Au6Al (R-3)

The starting structure is a calculated one from the Alexandria database (agm005546988).

Method
Structure relaxed by r2SCAN in the program VASP. Relaxed separately: PBEsol (GPAW), the machine-learned potential SevenNet-l3i5 and r2SCAN+D3(BJ) (VASP).

Computing times, on virtual CPUs of a shared Intel Xeon server
Method | k-points | One run
r2SCAN (VASP) | 12×12×12 | not given
PBEsol (GPAW) | 12×12×12 | 4.2 min on 8 CPUs
r2SCAN+D3(BJ) (VASP) | 12×12×12 | not given
mBEEF (VASP) | 12×12×12 | not given
SevenNet-l3i5 | n/a | under 1 s on 1 CPU
One run is the wall time to compute the 7-atom cell from scratch, at fixed geometry with those k-points, plus any analysis of its bands, orbitals and charges, which differs between methods.

A machine-learned potential finds that this structure, once disturbed, distorts and gains at least 32 meV per atom. Optical values are for the mean permittivity over polarisations, from direct transitions, broadened by 0.1 eV or more, and lack excitons, local fields and phonons. They have a k-mesh of their own (18×18×18), which can leave them a few per cent off. Free electrons have Gaussian fillings of 0.2 eV here, and an assumed damping of 0.1 eV. In tests on known metals, the reflectance of orange or red light was typically 5 points off, but up to 30 in coloured ones such as copper and gold. In tests on known crystals, the index and extinction at 193 nm were typically 0.1 off, and at times 0.6. The density of states is a broadened average over interpolated bands, and can be 20% or more from the value at the Fermi level itself.

Structure
data_Au6Al
_symmetry_space_group_name_H-M 'R-3'
_symmetry_Int_Tables_number 148
_cell_length_a 11.797
_cell_length_b 11.797
_cell_length_c 3.035
_cell_angle_alpha 90
_cell_angle_beta 90
_cell_angle_gamma 120
loop_
_atom_site_label
_atom_site_fract_x
_atom_site_fract_y
_atom_site_fract_z
Al1 0 0 0
Au1 0.2255 0.0366 0.2665

Properties
Property | r2SCAN | PBEsol | SevenNet-l3i5 | r2SCAN+D3(BJ)
Formation energy (eV/atom) | −0.084 | −0.102 | −0.103 | −0.080
Volume per atom (Å³) | 17.42 | 17.05 | 17.93 | 17.05
Reflectance at 589 nm (%) | 70.2 | 73.7 | n/a | n/a
Refractive index at 589 nm | 1.24 | 1.04 | n/a | n/a
Extinction coefficient at 193 nm | 1.51 | 1.65 | n/a | n/a
Density of states at E_F (states/eV per atom) | 0.27 | 0.32 | n/a | 0.30

It has no band gap in r2SCAN, and the states at the Fermi level are mainly Au d and Au p. With 16×16×16 k-points in place of 12×12×12, r2SCAN gives a refractive index at 589 nm of 1.14.

Stability
At 0 K, SevenNet-l3i5 finds it unstable, with imaginary vibration at the zone centre (down to 37i cm⁻¹).